Relaxed structures: W3ReSe8

In W3ReSe8 at 4.5 GPa, every Se atom was replaced by S or Te. Each began in the structure of W3ReSe8, and the atoms and the lattice relaxed at 4.5 GPa within its symmetry.

W3ReSe8 (P-6m2), at 4.5 GPa, relaxed in rVV10:
{"group": "P-6m2", "cell": {"a": 3.297, "c": 25.189}, "sites": [["Re", "1b", 0, 0, 0.5], ["Se", "2g", 0, 0, 0.1831], ["Se", "2g", 0, 0, 0.3185], ["Se", "2h", "1/3", "2/3", 0.0676], ["Se", "2h", "1/3", "2/3", 0.4328], ["W", "1a", 0, 0, 0], ["W", "2h", "1/3", "2/3", 0.2507]]}

W3ReS8 (P-6m2), at 4.5 GPa, relaxed in rVV10:
{"group": "P-6m2", "cell": {"a": 3.175, "c": 23.763}, "sites": [["Re", "1b", 0, 0, 0.5], ["S", "2g", 0, 0, 0.1842], ["S", "2g", 0, 0, 0.318], ["S", "2h", "1/3", "2/3", 0.0668], ["S", "2h", "1/3", "2/3", 0.4339], ["W", "1a", 0, 0, 0], ["W", "2h", "1/3", "2/3", 0.2511]]}

W3ReTe8 (P-6m2), at 4.5 GPa, relaxed in rVV10:
{"group": "P-6m2", "cell": {"a": 3.539, "c": 27.056}, "sites": [["Re", "1b", 0, 0, 0.5], ["Te", "2g", 0, 0, 0.1837], ["Te", "2g", 0, 0, 0.3193], ["Te", "2h", "1/3", "2/3", 0.0678], ["Te", "2h", "1/3", "2/3", 0.4343], ["W", "1a", 0, 0, 0], ["W", "2h", "1/3", "2/3", 0.2515]]}
